Relaxed structures: YAlO3

The crystal structure of YAlO3 at 2 GPa was changed from R-3c to Pm-3m, I4/mcm or Imma. The composition was held, and the atoms and the lattice relaxed at 2 GPa within each structure's symmetry.

YAlO3 (Pm-3m), at 2 GPa, relaxed in PBEsol (VASP):
{"group": "Pm-3m", "cell": {"a": 3.665}, "sites": [["Al", "1a", 0, 0, 0], ["O", "3d", 0, 0, 0.5], ["Y", "1b", 0.5, 0.5, 0.5]]}

YAlO3 (I4/mcm), at 2 GPa, relaxed in PBEsol (VASP):
{"group": "I4/mcm", "cell": {"a": 5.169, "c": 7.405}, "sites": [["Al", "4c", 0, 0, 0], ["O", "4a", 0, 0, 0.25], ["O", "8h", 0.1899, 0.3101, 0], ["Y", "4b", 0, 0.5, 0.25]]}

YAlO3 (Imma), at 2 GPa, relaxed in PBEsol (VASP):
{"group": "Imma", "cell": {"a": 5.175, "b": 7.378, "c": 5.225}, "sites": [["Al", "4b", 0, 0, 0.5], ["O", "4e", 0, 0.25, 0.5899], ["O", "8g", 0.25, 0.0497, 0.25], ["Y", "4e", 0, 0.25, 0.0136]]}
